Orthorhombic Ti2N from first principles

This crystal was modelled from Ti2O (Cmcm) by replacing O by N.

r2SCAN: meta-GGA DFT (our DFT code), gave the structure
PBEsol: plane-wave DFT (our DFT code), relaxed for itself

Computing times, on virtual CPUs of a shared AMD EPYC server
Method | k-points | One run
r2SCAN (our DFT code) | 13×9×13 | 58 s on 1 CPU
PBEsol (our DFT code) | 13×9×13 | 37 s on 1 CPU
OFR2 (VASP) | 13×9×13 | not given
SCAN (VASP) | 13×9×13 | not given
HSE06 (our DFT code) | 11×7×11 | 37 s on 6 CPUs
HISS (our DFT code) | 11×7×11 | 38 s on 6 CPUs
PBEsol+DMFT (w2dynamics) | 12×8×12 | not given
One run is the wall time to compute the 6-atom cell from scratch, at fixed geometry with those k-points, plus any analysis of its bands, orbitals and charges, which differs between methods. DMFT's k-points and times are for primitive cells, which can have fewer atoms, and one run covers its bands and all the iterations of its loop.

The plasma energy is the unscreened one, from the bands' slopes on the Fermi surface, which was sampled on a fine grid of its own, and not on the k-mesh. It is not the plasmon's energy, which is shifted by transitions between bands. Among metals that have been measured, Drude fits to optical data mostly come within 10% of such values for simple and noble metals. They are up to about 40% lower for transition metals and their compounds, and lower still for strongly correlated ones. The mean over directions is a root mean square. The resistivity is only the part that phonons cause in a perfect, ordered crystal, by the Boltzmann equation with harmonic phonons and no thermal expansion. In tests, half of 74 compounds measured 1.1 to 2 times r2SCAN's value, or 1.2 to 2.1 times PBEsol's, in part from their defects. A quarter measured more, carbides often several times as much, and a few about a third less than was computed. The mean over directions is the inverse of the mean conductivity, and is near a polycrystal's value.

The crystal is orthorhombic (Cmcm). Its primitive cell in POSCAR format:
Ti2N
1.0
2.9564 0 0
0 0 4.3665
1.4782 -5.6485 0
N Ti
2 4
Direct
0.6848 0.75 0.6303
0.3152 0.25 0.3697
0.0613 0.75 0.8773
0.9387 0.25 0.1227
0.3137 0.75 0.3725
0.6863 0.25 0.6275

Formation energy (eV/atom): r2SCAN gives −1.438, PBEsol gives −1.424
Volume per atom (Å³): r2SCAN gives 12.15, PBEsol gives 11.89
Resistivity from phonons at 300 K (mean over directions), in μΩ cm: r2SCAN gives 17.6, PBEsol gives 17.0
Drude plasma energy (mean over directions), in eV: r2SCAN gives 3.84, PBEsol gives 3.83

It has no band gap in r2SCAN, and the states at the Fermi level are mainly Ti d. It has none in HSE06 or HISS either. Dynamical mean-field theory (PBEsol+DMFT in w2dynamics; U = 4.6 eV and J = 0.57 eV on Ti d; a static U of 6 eV on N p) describes the paramagnet at 600 K. Such results depend on U and J, and some true Mott insulators stay metals. The paramagnet is a Fermi liquid. It has a mass enhancement of 1.2 and no large unscreened d moment.

A sample of this composition has been made, with a cell that fits P42/mnm (quoted by Ji et al., 2018).

At 0 K, r2SCAN finds no imaginary vibration in a supercell of 450 atoms.